Na2MnVF7 (Imma)

The starting structure is that of Na2NiVF7 (Imma), with Ni replaced by Mn.

VASP relaxed the atoms and the lattice in PBE+U, with PBE PAW potentials (F, Na_pv, V_pv, Mn_pv), a 520 eV cutoff, Gaussian smearing of 0.05 eV, U = 3.25 eV on V d, U = 3.9 eV on Mn d and 4×4×4 k-points along the computed cell's own vectors. r2SCAN was run once at that geometry, with no U, from the same starting spins. The spins are collinear and spin–orbit coupling is left out, so no moment has an orbital part. An atom's moment is the part within a sphere round it, so the atoms' moments needn't add up to the cell's. In a test, such moments on V to Ni lay typically 0.2 to 0.4 μB from measured ordered moments. In a test, a search of spin orders like the one below ended with antiparallel spins for three in four known antiferromagnets, and with parallel ones for seven in eight ferromagnets.

Computing times, on virtual CPUs of a shared Intel Xeon server
Method | k-points | Work | Runs | Total CPU time
PBE+U (VASP) | 4×4×4 | 1 cell of 22 atoms, relaxed | 4 | 6.5 h
r2SCAN (VASP) | 4×4×4 | 1 cell of 22 atoms, fixed geometry | 1 | 13 h
A total includes any relaxation, mostly from another method's geometry, and further runs for band edges, spin states, other properties or references, whose cells and meshes can differ.

The PBE+U formation energy is against the pure elements, each relaxed by the same method but with no U on V or Mn. It includes the fitted corrections of Wang et al. (2021) that the Materials Project uses: −0.462 eV for each F, −1.700 eV for each V and −1.668 eV for each Mn. In a test on known compounds, such values lay typically 0.05 eV per atom from measured enthalpies, and over 0.18 in one case of ten. It doesn't show whether the crystal is stable against other compounds.

The crystal is orthorhombic (Imma). Its 22-atom cell in POSCAR format:
Na2MnVF7
1.0
-3.7649 5.3776 3.8443
3.7649 -5.3776 3.8443
3.7649 5.3776 -3.8443
F Na V Mn
14 4 2 2
Direct
0.3844 0.1344 0.25
0.6156 0.8656 0.75
0.1453 0.7315 0.4139
0.8547 0.2685 0.5861
0.1824 0.2685 0.9139
0.8176 0.7315 0.0861
0.8287 0.2486 0.1894
0.1713 0.3607 0.4199
0.4408 0.3607 0.6894
0.5592 0.2486 0.9199
0.1713 0.7514 0.8106
0.8287 0.6393 0.5801
0.5592 0.6393 0.3106
0.4408 0.7514 0.0801
0 0.5 0
0 0 0.5
0 0 0
0.5 0 0.5
0.5 0.5 0
0 0.5 0.5
0.5 0 0
0.5 0.5 0.5

Spin moments in μB, in the same order of atoms:
PBE+U: 0.04 0.04 0.00 0.00 0.00 0.00 0.02 0.02 0.02 0.02 0.02 0.02 0.02 0.02 0.00 0.00 0.00 0.00 1.92 1.92 4.67 4.67
r2SCAN: 0.06 0.06 0.02 0.02 0.02 0.02 0.02 0.02 0.02 0.02 0.02 0.02 0.02 0.02 0.00 0.00 0.00 0.00 1.92 1.92 4.59 4.59

Net spin moment of the 22-atom cell: PBE+U gives 14.00 μB, r2SCAN gives 14.00 μB
Formation energy: PBE+U gives −3.092 eV/atom
Volume: PBE+U gives 14.15 Å³ per atom

In PBE+U the state given has parallel spins, and a gap at the computed k-points. Its spins started with sizes of 3 μB on V and 5 μB on Mn. The crystal was first relaxed from a start with parallel spins, and two other patterns of signs were then tried at that geometry. The first state is the one given. The nearest other had antiparallel spins that don't cancel, with a net moment of 6.00 μB for this cell, and lay within 1 meV per atom of Mn or V of it, above or below. So small a difference leaves the true order open. The relaxation kept the symmetry of the atoms and their starting spins. Any distortions of under 0.02 Å were then averaged out.